Relaxed structures: Mg6CuSb

In Mg6CuSb, every Cu atom was replaced by Pd, Ag or Au. Each began in the structure of Mg6CuSb, and the atoms and the lattice relaxed within its symmetry.

Mg6PdSb (Amm2), relaxed in PBEsol:
{"group": "Amm2", "cell": {"a": 4.88, "b": 6.13, "c": 11.045}, "sites": [["Mg", "2a", 0, 0, 0.6692], ["Mg", "2b", 0.5, 0, 0.8321], ["Mg", "4d", 0, 0.2435, 0.9227], ["Mg", "4e", 0.5, 0.2373, 0.0939], ["Pd", "2a", 0, 0, 0.1294], ["Sb", "2b", 0.5, 0, 0.336]]}

Mg6AgSb (Amm2), relaxed in PBEsol:
{"group": "Amm2", "cell": {"a": 5.121, "b": 6.119, "c": 10.969}, "sites": [["Ag", "2a", 0, 0, 0.1305], ["Mg", "2a", 0, 0, 0.6672], ["Mg", "2b", 0.5, 0, 0.8369], ["Mg", "4d", 0, 0.2496, 0.4137], ["Mg", "4e", 0.5, 0.2423, 0.0955], ["Sb", "2b", 0.5, 0, 0.3468]]}

Mg6AuSb (Amm2), relaxed in PBEsol:
{"group": "Amm2", "cell": {"a": 5.013, "b": 6.083, "c": 11.249}, "sites": [["Au", "2a", 0, 0, 0.112], ["Mg", "2a", 0, 0, 0.6682], ["Mg", "2b", 0.5, 0, 0.8358], ["Mg", "4d", 0, 0.2496, 0.9136], ["Mg", "4e", 0.5, 0.2375, 0.1011], ["Sb", "2b", 0.5, 0, 0.3545]]}

Mg6AuSb (Amm2), held on the lattice of Mg6CuSb, relaxed in r2SCAN:
{"group": "Amm2", "cell": {"a": 4.925, "b": 6.135, "c": 11.261}, "sites": [["Au", "2a", 0, 0, 0.1068], ["Mg", "2a", 0, 0, 0.6684], ["Mg", "2b", 0.5, 0, 0.8371], ["Mg", "4d", 0, 0.2497, 0.9138], ["Mg", "4e", 0.5, 0.2365, 0.1022], ["Sb", "2b", 0.5, 0, 0.3556]]}

Mg6AuSb (Amm2), held on the lattice of Mg6CuSb, relaxed in PBEsol:
{"group": "Amm2", "cell": {"a": 4.92, "b": 6.105, "c": 11.183}, "sites": [["Au", "2a", 0, 0, 0.1128], ["Mg", "2a", 0, 0, 0.6687], ["Mg", "2b", 0.5, 0, 0.8361], ["Mg", "4d", 0, 0.2492, 0.9141], ["Mg", "4e", 0.5, 0.2373, 0.1008], ["Sb", "2b", 0.5, 0, 0.3526]]}
